Relaxed structures: Rh3Pt

One point defect at a time was put into Rh3Pt: Rh vacancy (site 1 of 2); Rh vacancy (site 2 of 2); O interstitial. The perfect cell has 32 atoms. Its lattice was held, and the atoms relaxed.

Rh3Pt (I4/mmm), relaxed in r2SCAN+D3(BJ):
{"group": "I4/mmm", "cell": {"a": 3.816, "c": 7.645}, "sites": [["Pt", "2b", 0, 0, 0.5], ["Rh", "2a", 0, 0, 0], ["Rh", "4d", 0, 0.5, 0.25]]}

A neutral Rh vacancy (site 1 of 2) in Rh3Pt (I4/mmm), 32-atom cell, relaxed in r2SCAN:
{"group": "P4/mmm", "cell": {"a": 7.666, "c": 7.678}, "sites": [["Pt", "1b", 0, 0, 0.5], ["Pt", "1d", 0.5, 0.5, 0.5], ["Pt", "2e", 0, 0.5, 0.5], ["Pt", "4j", 0.245, 0.245, 0], ["Rh", "1c", 0.5, 0.5, 0], ["Rh", "2f", 0, 0.5, 0], ["Rh", "4k", 0.2498, 0.2498, 0.5], ["Rh", "8s", 0, 0.2494, 0.2491], ["Rh", "8t", 0.2505, 0.5, 0.2483]]}

A neutral Rh vacancy (site 1 of 2) in Rh3Pt (I4/mmm), 32-atom cell, relaxed in PBEsol:
{"group": "P4/mmm", "cell": {"a": 7.625, "c": 7.634}, "sites": [["Pt", "1b", 0, 0, 0.5], ["Pt", "1d", 0.5, 0.5, 0.5], ["Pt", "2e", 0, 0.5, 0.5], ["Pt", "4j", 0.2453, 0.2453, 0], ["Rh", "1c", 0.5, 0.5, 0], ["Rh", "2f", 0, 0.5, 0], ["Rh", "4k", 0.2498, 0.2498, 0.5], ["Rh", "8s", 0, 0.2494, 0.2493], ["Rh", "8t", 0.2504, 0.5, 0.2484]]}

A neutral Rh vacancy (site 1 of 2) in Rh3Pt (I4/mmm), 32-atom cell, relaxed in r2SCAN+D3(BJ):
{"group": "P4/mmm", "cell": {"a": 7.633, "c": 7.645}, "sites": [["Pt", "1b", 0, 0, 0.5], ["Pt", "1d", 0.5, 0.5, 0.5], ["Pt", "2e", 0, 0.5, 0.5], ["Pt", "4j", 0.2448, 0.2448, 0], ["Rh", "1c", 0.5, 0.5, 0], ["Rh", "2f", 0, 0.5, 0], ["Rh", "4k", 0.2498, 0.2498, 0.5], ["Rh", "8s", 0, 0.2491, 0.2489], ["Rh", "8t", 0.2505, 0.5, 0.2482]]}

A neutral Rh vacancy (site 2 of 2) in Rh3Pt (I4/mmm), 32-atom cell, relaxed in r2SCAN:
{"group": "P-4m2", "cell": {"a": 7.666, "c": 7.678}, "sites": [["Pt", "4j", 0, 0.2502, 0.2499], ["Pt", "4k", 0.2542, 0.5, 0.754], ["Rh", "1a", 0, 0, 0], ["Rh", "1c", 0.5, 0.5, 0.5], ["Rh", "1d", 0, 0, 0.5], ["Rh", "2g", 0, 0.5, 0.4996], ["Rh", "2g", 0, 0.5, 0], ["Rh", "4h", 0.2515, 0.2515, 0], ["Rh", "4i", 0.2507, 0.2507, 0.5], ["Rh", "4j", 0, 0.2516, 0.7501], ["Rh", "4k", 0.2509, 0.5, 0.249]]}

A neutral Rh vacancy (site 2 of 2) in Rh3Pt (I4/mmm), 32-atom cell, relaxed in PBEsol:
{"group": "P-4m2", "cell": {"a": 7.625, "c": 7.634}, "sites": [["Pt", "4j", 0, 0.2501, 0.2498], ["Pt", "4k", 0.254, 0.5, 0.7539], ["Rh", "1a", 0, 0, 0], ["Rh", "1c", 0.5, 0.5, 0.5], ["Rh", "1d", 0, 0, 0.5], ["Rh", "2g", 0, 0.5, 0.4996], ["Rh", "2g", 0, 0.5, 0.9999], ["Rh", "4h", 0.2514, 0.2514, 0], ["Rh", "4i", 0.2507, 0.2507, 0.5], ["Rh", "4j", 0, 0.2515, 0.7501], ["Rh", "4k", 0.2508, 0.5, 0.2489]]}

A neutral Rh vacancy (site 2 of 2) in Rh3Pt (I4/mmm), 32-atom cell, relaxed in r2SCAN+D3(BJ):
{"group": "P-4m2", "cell": {"a": 7.633, "c": 7.645}, "sites": [["Pt", "4j", 0, 0.2502, 0.2499], ["Pt", "4k", 0.2544, 0.5, 0.7543], ["Rh", "1a", 0, 0, 0], ["Rh", "1c", 0.5, 0.5, 0.5], ["Rh", "1d", 0, 0, 0.5], ["Rh", "2g", 0, 0.5, 0.4997], ["Rh", "2g", 0, 0.5, 0], ["Rh", "4h", 0.2517, 0.2517, 0], ["Rh", "4i", 0.2507, 0.2507, 0.5], ["Rh", "4j", 0, 0.2516, 0.7501], ["Rh", "4k", 0.2512, 0.5, 0.2486]]}

A neutral O interstitial in Rh3Pt (I4/mmm), 32-atom cell, relaxed in r2SCAN:
33
Lattice="7.6657 0 0 0 7.6657 0 0 0 7.678" pbc="T T T"
Rh 0.141 2.064 1.762
Rh 5.602 7.525 1.762
Rh 1.914 0.008 1.9
Rh 3.816 1.931 1.905
Rh 5.735 3.85 1.905
Rh 1.935 3.869 1.89
Rh 3.797 5.73 1.89
Rh 7.658 5.752 1.9
O 6.676 0.99 2.843
Pt 3.826 0.01 3.823
Rh 1.921 1.926 3.826
Pt 7.656 3.84 3.823
Pt 3.794 3.872 3.831
Rh 1.948 5.718 3.833
Rh 5.74 5.744 3.826
Rh 5.599 2.067 3.979
Pt 0.138 7.528 3.965
Rh 1.908 3.835 5.741
Rh 3.831 5.757 5.741
Rh 5.747 0.002 5.751
Rh 3.804 1.934 5.776
Rh 7.664 1.919 5.751
Rh 5.732 3.862 5.776
Rh 0.005 5.714 5.772
Rh 1.951 7.66 5.772
Pt 1.945 1.928 7.631
Rh 0.008 3.865 7.63
Pt 5.737 5.721 7.631
Rh 3.8 7.658 7.63
Rh 0 0 7.654
Pt 5.744 1.922 7.661
Rh 3.827 3.839 7.669
Pt 1.909 5.756 7.661

A neutral O interstitial in Rh3Pt (I4/mmm), 32-atom cell, relaxed in PBEsol:
33
Lattice="7.6251 0 0 0 7.6251 0 0 0 7.6338" pbc="T T T"
Rh 0.14 2.053 1.753
Rh 5.572 7.486 1.753
Rh 1.904 0.008 1.89
Rh 3.798 1.919 1.894
Rh 1.926 3.847 1.881
Rh 5.706 3.827 1.894
Rh 3.778 5.699 1.881
Rh 7.617 5.721 1.89
O 6.639 0.987 2.824
Pt 3.806 0.009 3.802
Rh 1.909 1.915 3.804
Pt 3.775 3.85 3.808
Pt 7.616 3.82 3.802
Rh 1.936 5.689 3.81
Rh 5.71 5.716 3.804
Pt 0.134 7.491 3.94
Rh 5.571 2.054 3.954
Rh 5.716 0.002 5.716
Rh 3.784 1.922 5.741
Rh 7.623 1.909 5.716
Rh 1.899 3.815 5.709
Rh 5.703 3.842 5.741
Rh 0.005 5.686 5.739
Rh 3.81 5.726 5.709
Rh 1.939 7.621 5.739
Rh 0 0 7.611
Pt 1.934 1.917 7.587
Pt 5.714 1.911 7.616
Rh 0.007 3.844 7.587
Rh 3.807 3.819 7.623
Pt 1.9 5.725 7.617
Pt 5.708 5.692 7.587
Rh 3.781 7.619 7.587

A neutral O interstitial in Rh3Pt (I4/mmm), 32-atom cell, relaxed in r2SCAN+D3(BJ):
33
Lattice="7.6327 0 0 0 7.6327 0 0 0 7.6445" pbc="T T T"
Rh 0.141 2.056 1.755
Rh 5.577 7.492 1.755
Rh 1.905 0.008 1.892
Rh 3.8 1.922 1.897
Rh 5.711 3.832 1.897
Rh 1.928 3.852 1.882
Rh 3.78 5.705 1.882
Rh 7.624 5.727 1.892
O 6.647 0.986 2.83
Pt 3.81 0.01 3.806
Rh 1.912 1.917 3.809
Pt 7.623 3.823 3.806
Pt 3.778 3.855 3.814
Rh 1.939 5.693 3.816
Rh 5.716 5.721 3.809
Pt 0.136 7.496 3.947
Rh 5.575 2.058 3.962
Rh 5.722 0.002 5.725
Rh 7.63 1.91 5.725
Rh 1.9 3.818 5.716
Rh 0.005 5.69 5.747
Rh 3.815 5.733 5.716
Rh 1.943 7.627 5.747
Rh 3.787 1.925 5.751
Rh 5.707 3.846 5.751
Rh 0 0 7.621
Pt 1.936 1.92 7.597
Pt 5.72 1.913 7.628
Rh 0.008 3.849 7.597
Rh 3.81 3.822 7.635
Pt 1.901 5.732 7.628
Pt 5.713 5.696 7.597
Rh 3.784 7.625 7.597
